Relaxed structures: Si6C5Ge

A uniaxial stress strained Si6C5Ge along [001]. Positive strain is tensile. Indices refer to the conventional cell of the ordered crystal (Cm). The atoms and the rest of the lattice relaxed, so that the only stress is the imposed one.

Si6C5Ge (Cm), relaxed in PBEsol (VASP):
{"group": "Cm", "cell": {"a": 14.182, "b": 3.122, "c": 6.49, "beta": 103.24}, "sites": [["C", "2a", 0.0035, 0, 0.5145], ["C", "2a", 0.0099, 0, 0.9917], ["C", "2a", 0.158, 0.5, 0.3443], ["C", "2a", 0.1648, 0.5, 0.8172], ["C", "2a", 0.3346, 0, 0.6675], ["Ge", "2a", 0.3377, 0, 0.1677], ["Si", "2a", 0.0777, 0, 0.2985], ["Si", "2a", 0.0877, 0, 0.7842], ["Si", "2a", 0.2171, 0.5, 0.111], ["Si", "2a", 0.2516, 0.5, 0.6255], ["Si", "2a", 0.4269, 0, 0.498], ["Si", "2a", 0.4305, 0, 0.9302]]}

Si6C5Ge (Cm), -1.6% uniaxial strain along [001], relaxed in PBEsol (VASP):
{"group": "Cm", "cell": {"a": 14.253, "b": 3.125, "c": 6.386, "beta": 102.95}, "sites": [["C", "2a", 0.0032, 0, 0.5137], ["C", "2a", 0.0098, 0, 0.9924], ["C", "2a", 0.1578, 0.5, 0.3446], ["C", "2a", 0.1643, 0.5, 0.8165], ["C", "2a", 0.3344, 0, 0.6676], ["Ge", "2a", 0.3368, 0, 0.1671], ["Si", "2a", 0.0781, 0, 0.2983], ["Si", "2a", 0.0878, 0, 0.7842], ["Si", "2a", 0.2179, 0.5, 0.1114], ["Si", "2a", 0.2519, 0.5, 0.6254], ["Si", "2a", 0.4273, 0, 0.4978], ["Si", "2a", 0.4309, 0, 0.9309]]}

Si6C5Ge (Cm), -0.8% uniaxial strain along [001], relaxed in PBEsol (VASP):
{"group": "Cm", "cell": {"a": 14.219, "b": 3.124, "c": 6.438, "beta": 103.09}, "sites": [["C", "2a", 0.0034, 0, 0.5141], ["C", "2a", 0.0098, 0, 0.9921], ["C", "2a", 0.1579, 0.5, 0.3445], ["C", "2a", 0.1645, 0.5, 0.8168], ["C", "2a", 0.3345, 0, 0.6676], ["Ge", "2a", 0.3372, 0, 0.1674], ["Si", "2a", 0.0779, 0, 0.2984], ["Si", "2a", 0.0878, 0, 0.7842], ["Si", "2a", 0.2175, 0.5, 0.1112], ["Si", "2a", 0.2518, 0.5, 0.6254], ["Si", "2a", 0.4271, 0, 0.4979], ["Si", "2a", 0.4307, 0, 0.9305]]}

Si6C5Ge (Cm), +0.8% uniaxial strain along [001], relaxed in PBEsol (VASP):
{"group": "Cm", "cell": {"a": 14.144, "b": 3.118, "c": 6.542, "beta": 103.38}, "sites": [["C", "2a", 0.0037, 0, 0.5149], ["C", "2a", 0.01, 0, 0.9912], ["C", "2a", 0.1581, 0.5, 0.3443], ["C", "2a", 0.1651, 0.5, 0.8175], ["C", "2a", 0.3347, 0, 0.6675], ["Ge", "2a", 0.3382, 0, 0.168], ["Si", "2a", 0.0775, 0, 0.2986], ["Si", "2a", 0.0877, 0, 0.7841], ["Si", "2a", 0.2166, 0.5, 0.1107], ["Si", "2a", 0.2515, 0.5, 0.6254], ["Si", "2a", 0.4267, 0, 0.4982], ["Si", "2a", 0.4303, 0, 0.9297]]}

Si6C5Ge (Cm), +1.6% uniaxial strain along [001], relaxed in PBEsol (VASP):
{"group": "Cm", "cell": {"a": 14.103, "b": 3.115, "c": 6.594, "beta": 103.53}, "sites": [["C", "2a", 0.1652, 0.5, 0.3326], ["C", "2a", 0.3346, 0, 0.1822], ["C", "2a", 0.3418, 0, 0.6558], ["C", "2a", 0.4899, 0.5, 0.0093], ["C", "2a", 0.4962, 0.5, 0.4846], ["Ge", "2a", 0.1612, 0.5, 0.8317], ["Si", "2a", 0.0699, 0.5, 0.0708], ["Si", "2a", 0.0734, 0.5, 0.5016], ["Si", "2a", 0.2487, 0, 0.3746], ["Si", "2a", 0.2839, 0, 0.8895], ["Si", "2a", 0.4123, 0.5, 0.2161], ["Si", "2a", 0.4228, 0.5, 0.7012]]}

Si6C5Ge (Cm), +1.6% uniaxial strain along [001], other dimensions held, relaxed in PBEsol (VASP):
{"group": "Cm", "cell": {"a": 14.193, "b": 3.122, "c": 6.594, "beta": 103.44}, "sites": [["C", "2a", 0.1652, 0.5, 0.3325], ["C", "2a", 0.3348, 0, 0.1822], ["C", "2a", 0.3418, 0, 0.6561], ["C", "2a", 0.4901, 0.5, 0.0094], ["C", "2a", 0.4962, 0.5, 0.4847], ["Ge", "2a", 0.1615, 0.5, 0.8317], ["Si", "2a", 0.0699, 0.5, 0.0705], ["Si", "2a", 0.0733, 0.5, 0.5018], ["Si", "2a", 0.2486, 0, 0.3744], ["Si", "2a", 0.2836, 0, 0.8895], ["Si", "2a", 0.4124, 0.5, 0.216], ["Si", "2a", 0.4226, 0.5, 0.7013]]}
